Relaxed structures: CdSiSeTe2

Biaxial strain was applied to CdSiSeTe2 in the (0001) plane. Positive strain is tensile. Indices refer to the conventional cell of the ordered crystal (R3m). The atoms and the rest of the lattice relaxed, so that the only stress is the imposed one.

CdSiSeTe2 (R3m), -1.2% biaxial strain in the (0001) plane, relaxed in rVV10:
{"group": "R3m", "cell": {"a": 3.851, "c": 31.291}, "sites": [["Cd", "3a", 0, 0, 0.3875], ["Se", "3a", 0, 0, 0.9937], ["Si", "3a", 0, 0, 0.6089], ["Te", "3a", 0, 0, 0.2264], ["Te", "3a", 0, 0, 0.7835]]}

CdSiSeTe2 (R3m), -2.4% biaxial strain in the (0001) plane, relaxed in rVV10:
{"group": "R3m", "cell": {"a": 3.804, "c": 31.611}, "sites": [["Cd", "3a", 0, 0, 0.3873], ["Se", "3a", 0, 0, 0.9933], ["Si", "3a", 0, 0, 0.6091], ["Te", "3a", 0, 0, 0.2265], ["Te", "3a", 0, 0, 0.7837]]}

CdSiSeTe2 (R3m), -3.6% biaxial strain in the (0001) plane, relaxed in rVV10:
{"group": "R3m", "cell": {"a": 3.758, "c": 31.886}, "sites": [["Cd", "3a", 0, 0, 0.3872], ["Se", "3a", 0, 0, 0.993], ["Si", "3a", 0, 0, 0.6091], ["Te", "3a", 0, 0, 0.2266], ["Te", "3a", 0, 0, 0.7841]]}

CdSiSeTe2 (R3m), -3.6% biaxial strain in the (0001) plane, other dimensions held, relaxed in rVV10:
{"group": "R3m", "cell": {"a": 3.758, "c": 30.984}, "sites": [["Cd", "3a", 0, 0, 0.3881], ["Se", "3a", 0, 0, 0.9932], ["Si", "3a", 0, 0, 0.6083], ["Te", "3a", 0, 0, 0.2246], ["Te", "3a", 0, 0, 0.7859]]}
